Computed properties of Sn5Se5S (C2/m)

The starting structure is a calculated one from the Alexandria database (agm003673012).

How was it computed?
Structure relaxed by r2SCAN in the program VASP. Also run on that structure: the hybrid HSE06 (VASP). Relaxed separately: PBEsol (GPAW) and the machine-learned potential PET-MAD-S 1.6.

Computing times, on virtual CPUs of a shared Intel Xeon server
Method | k-points | One run
r2SCAN (VASP) | 6×6×4 | not given
r2SCAN (GPAW) | 6×6×4 | 5.5 min on 8 CPUs
PBEsol (GPAW) | 6×6×4 | 3 min on 6 CPUs
MS-PBEl (VASP) | 6×6×4 | not given
HSE06 (VASP) | 6×6×4 | not given
PET-MAD-S 1.6 | n/a | under 1 s on 1 CPU
One run is the wall time to compute the 11-atom cell from scratch, at fixed geometry with those k-points, plus any analysis of its bands, orbitals and charges, which differs between methods. HSE06 (VASP) takes its exact exchange from every second k-point along each axis.

The formation energy's elemental references include the S8 molecule. HSE06 tends to make a metal's bands too wide and its moments too large, so a GGA is often nearer to measurement. The density of states is a broadened average over interpolated bands, and can be 20% or more from the value at the Fermi level itself.

Where are the atoms?
The crystal is monoclinic (C2/m). Its primitive cell in POSCAR format:
Sn5Se5S
1.0
6.5202 -2.9072 0.0153
6.5202 2.9072 0.0153
-2.6515 0 7.8218
S Se Sn
1 5 5
Direct
0.5 0.5 0
0.5 0.5 0.5
0.1725 0.1725 0.3318
0.8275 0.8275 0.6682
0.1711 0.1711 0.8399
0.8289 0.8289 0.1601
0 0 0
0.3344 0.3344 0.1727
0.6656 0.6656 0.8273
0.3418 0.3418 0.6661
0.6582 0.6582 0.3339

What does the calculation predict?
Method | Formation energy (eV/atom) | Volume per atom (Å³) | Bulk modulus (GPa) | Density of states within 0.4 eV of E_F (states/eV per atom)
r2SCAN | −0.382 | 26.98 | n/a | 0.39
HSE06 | n/a | n/a | n/a | 0.34
PBEsol | −0.397 | 26.08 | n/a | 0.41
PET-MAD-S 1.6 | −0.399 | 27.12 | 44 | n/a

It has no band gap in r2SCAN, and the states at the Fermi level are mainly Se p and Sn s. It has none in HSE06 either.

What is known of its stability?
At 0 K, PET-MAD-S 1.6 finds it unstable, with imaginary vibration at the zone centre (down to 66i cm⁻¹).